Relaxed structures: TaSi2

The amount of Na in TaSi2 was varied, by putting it in place of one Si atom in cells of 27 and 9 atoms. In each cell the atoms and the lattice relaxed.

TaSi2 (P6422), relaxed in WC (GPAW):
{"group": "P6_422", "cell": {"a": 4.778, "c": 6.567}, "sites": [["Si", "6i", 0.1593, 0.3185, 0], ["Ta", "3c", 0, 0.5, "1/3"]]}

TaSi2 (P6422), relaxed in HISS (our DFT code):
{"group": "P6_422", "cell": {"a": 4.762, "c": 6.515}, "sites": [["Si", "6i", 0.1581, 0.3162, 0], ["Ta", "3c", 0, 0.5, "1/3"]]}

Na substituting for Si in TaSi2 (P6422), 5.56% Na, relaxed in r2SCAN (our DFT code):
27
Lattice="-2.3924 -4.1614 6.6199 4.8118 0 6.6297 -2.3924 4.1614 6.6199" pbc="T T T"
Ta -1.114 -2.049 4.268
Si 1.162 -0.655 4.391
Si -1.102 0.651 4.43
Na -2.392 -2.77 6.62
Si -0.03 -1.344 6.581
Ta 2.32 -0.035 6.605
Ta -2.392 0.13 6.62
Si 0.024 1.331 6.633
Si -2.392 2.812 6.62
Ta 1.185 -2.077 8.816
Si -1.203 -0.73 8.794
Si 3.679 -0.577 8.76
Si 1.123 0.621 8.85
Ta -1.229 2.048 8.836
Si -1.217 -3.514 8.867
Si 1.244 -3.514 11.002
Si -1.096 0.621 11.02
Ta 1.256 2.048 11.034
Ta -1.158 -2.077 11.054
Si 1.23 -0.73 11.075
Si -3.652 -0.577 11.109
Si 0.003 1.331 13.236
Si 0.057 -1.344 13.288
Ta -2.293 -0.035 13.265
Si 1.129 0.651 15.439
Si -1.135 -0.655 15.479
Ta 1.141 -2.049 15.602

Na substituting for Si in TaSi2 (P6422), 5.56% Na, relaxed in PBEsol (our DFT code):
27
Lattice="-2.3839 -4.1445 6.613 4.7912 0 6.6215 -2.3839 4.1445 6.613" pbc="T T T"
Ta -1.115 -2.043 4.27
Si 1.163 -0.658 4.386
Si -1.108 0.652 4.427
Na -2.384 -2.762 6.613
Si -0.03 -1.347 6.576
Ta 2.313 -0.035 6.598
Ta -2.384 0.124 6.613
Si 0.022 1.332 6.625
Si -2.384 2.798 6.613
Ta 1.183 -2.066 8.808
Si -1.202 -0.725 8.786
Si 3.651 -0.586 8.755
Si 1.126 0.628 8.838
Ta -1.22 2.044 8.824
Si -1.212 -3.492 8.854
Si 1.236 -3.492 10.994
Ta -1.16 -2.066 11.04
Si -1.102 0.628 11.01
Ta 1.244 2.044 11.023
Si 1.225 -0.725 11.062
Si -3.627 -0.586 11.092
Ta -2.289 -0.035 13.249
Si 0.001 1.332 13.223
Si 0.054 -1.347 13.271
Si 1.131 0.652 15.421
Si -1.139 -0.658 15.462
Ta 1.138 -2.043 15.578

Na substituting for Si in TaSi2 (P6422), 5.56% Na, relaxed in HISS (our DFT code):
27
Lattice="-2.3833 -4.1459 6.5792 4.7967 0 6.59 -2.3833 4.1459 6.5792" pbc="T T T"
Ta -1.101 -2.045 4.241
Si 1.158 -0.652 4.364
Si -1.091 0.646 4.404
Si -0.028 -1.335 6.545
Na -2.383 -2.749 6.579
Ta 2.314 -0.028 6.563
Ta -2.383 0.138 6.579
Si 0.026 1.328 6.593
Si -2.383 2.817 6.579
Si -1.198 -0.724 8.743
Si 3.664 -0.578 8.71
Si -1.223 -3.507 8.808
Ta 1.174 -2.074 8.765
Si 1.117 0.615 8.795
Ta -1.234 2.032 8.782
Si 1.253 -3.507 10.941
Ta -1.144 -2.074 10.983
Si 1.228 -0.724 11.005
Si -3.634 -0.578 11.038
Si -1.087 0.615 10.954
Ta 1.264 2.032 10.966
Si 0.058 -1.335 13.203
Ta -2.284 -0.028 13.185
Si 0.004 1.328 13.156
Si 1.121 0.646 15.345
Si -1.128 -0.652 15.385
Ta 1.131 -2.045 15.507

Na substituting for Si in TaSi2 (P6422), 5.56% Na, relaxed in HSE06 (our DFT code):
27
Lattice="-2.392 -4.1606 6.6082 4.8136 0 6.6189 -2.392 4.1606 6.6082" pbc="T T T"
Ta -1.105 -2.051 4.259
Si 1.165 -0.656 4.383
Si -1.098 0.651 4.424
Na -2.392 -2.761 6.608
Si -0.029 -1.344 6.574
Ta 2.322 -0.03 6.593
Ta -2.392 0.138 6.608
Si 0.026 1.335 6.621
Si -2.392 2.823 6.608
Si 3.674 -0.581 8.749
Si -1.224 -3.516 8.846
Ta 1.179 -2.08 8.804
Si -1.205 -0.729 8.781
Si 1.123 0.62 8.833
Ta -1.237 2.041 8.821
Si 1.253 -3.516 10.99
Ta -1.15 -2.08 11.031
Si -1.094 0.62 11.002
Ta 1.266 2.041 11.015
Si 1.235 -0.729 11.054
Si -3.644 -0.581 11.087
Ta -2.293 -0.03 13.243
Si 0.004 1.335 13.214
Si 0.058 -1.344 13.262
Si 1.128 0.651 15.412
Si -1.135 -0.656 15.452
Ta 1.135 -2.051 15.576

Na substituting for Si in TaSi2 (P6422), 16.7% Na, relaxed in r2SCAN (our DFT code):
9
Lattice="4.8324 0 -0.0539 -2.4162 4.2435 0.027 -0.0748 0 6.7412" pbc="T T T"
Ta 2.416 0.134 -0.027
Na 0 1.531 0
Si 2.416 2.899 -0.027
Si 1.17 3.572 2.174
Si 1.099 0.547 2.283
Ta 3.43 2.086 2.346
Ta 1.328 2.086 4.341
Si 3.659 0.547 4.404
Si -1.245 3.572 4.567

Na substituting for Si in TaSi2 (P6422), 16.7% Na, relaxed in PBEsol (our DFT code):
9
Lattice="4.806 0 -0.0564 -2.403 4.2186 0.0282 -0.0779 0 6.7332" pbc="T T T"
Ta 2.403 0.139 -0.028
Na 0 1.531 0
Si 2.403 2.892 -0.028
Si 1.146 3.533 2.177
Si 1.087 0.554 2.275
Ta 3.416 2.07 2.331
Ta 1.313 2.07 4.346
Si 3.641 0.554 4.402
Si -1.223 3.533 4.556

Na substituting for Si in TaSi2 (P6422), 16.7% Na, relaxed in WC (GPAW):
9
Lattice="4.8239 0 -0.0546 -2.412 4.2328 0.0273 -0.0755 0 6.7484" pbc="T T T"
Ta 2.412 0.133 -0.027
Na 0 1.527 0
Si 2.412 2.889 -0.027
Si 1.155 3.552 2.18
Si 1.096 0.557 2.281
Ta 3.43 2.082 2.342
Si 3.652 0.557 4.413
Ta 1.318 2.082 4.352
Si -1.231 3.552 4.569

Na substituting for Si in TaSi2 (P6422), 16.7% Na, relaxed in HISS (our DFT code):
9
Lattice="4.8167 0 -0.0583 -2.4084 4.2282 0.0291 -0.081 0 6.7051" pbc="T T T"
Ta 2.408 0.143 -0.029
Na 0 1.541 0
Si 2.408 2.907 -0.029
Si 1.165 3.553 2.164
Si 1.086 0.539 2.266
Ta 3.406 2.069 2.33
Ta 1.33 2.069 4.317
Si 3.649 0.539 4.381
Si -1.246 3.553 4.541

Na substituting for Si in TaSi2 (P6422), 16.7% Na, relaxed in HSE06 (our DFT code):
9
Lattice="4.836 0 -0.0566 -2.418 4.2391 0.0283 -0.0787 0 6.7312" pbc="T T T"
Ta 2.418 0.141 -0.028
Na 0 1.54 0
Si 2.418 2.906 -0.028
Si 1.166 3.561 2.172
Si 1.093 0.546 2.274
Ta 3.422 2.077 2.34
Ta 1.335 2.077 4.335
Si 3.664 0.546 4.401
Si -1.244 3.561 4.559
